Relaxed structures: CoCu2

The outermost plane of Cu on both faces of a (001) film of CoCu2 was replaced by Ni, Ru or Ag. The film has 6 atoms in its cell. They relaxed, at the in-plane lattice that an earlier step gave it.

A (001) film of CoCu2, about 11 Å thick, spin-polarized, relaxed in PBEsol (Quantum ESPRESSO):
6
Lattice="2.4493 0 0 0 2.4493 0 0 0 22.1505" pbc="T T F"
Cu 0 0 6.532
Co 1.225 1.225 8.304
Cu 0 0 10.141
Cu 1.225 1.225 12.01
Co 0 0 13.847
Cu 1.225 1.225 15.619

A (001) film of CoCu2, about 11 Å thick, with Ni for the outermost Cu, spin-polarized, relaxed in PBEsol (Quantum ESPRESSO):
6
Lattice="2.4493 0 0 0 2.4493 0 0 0 22.0622" pbc="T T F"
Ni 0 0 6.62
Co 1.225 1.225 8.251
Cu 0 0 10.099
Cu 1.225 1.225 11.963
Co 0 0 13.811
Ni 1.225 1.225 15.442

A (001) film of CoCu2, about 11 Å thick, with Ru for the outermost Cu, spin-polarized, relaxed in PBEsol (Quantum ESPRESSO):
6
Lattice="2.4493 0 0 0 2.4493 0 0 0 22.0622" pbc="T T F"
Ru 0 0 6.545
Co 1.225 1.225 8.28
Cu 0 0 10.109
Cu 1.225 1.225 11.953
Co 0 0 13.782
Ru 1.225 1.225 15.517

A (001) film of CoCu2, about 11 Å thick, with Ag for the outermost Cu, spin-polarized, relaxed in PBEsol (Quantum ESPRESSO):
6
Lattice="2.4493 0 0 0 2.4493 0 0 0 22.0622" pbc="T T F"
Ag 0 0 6.136
Co 1.225 1.225 8.264
Cu 0 0 10.094
Cu 1.225 1.225 11.968
Co 0 0 13.798
Ag 1.225 1.225 15.927
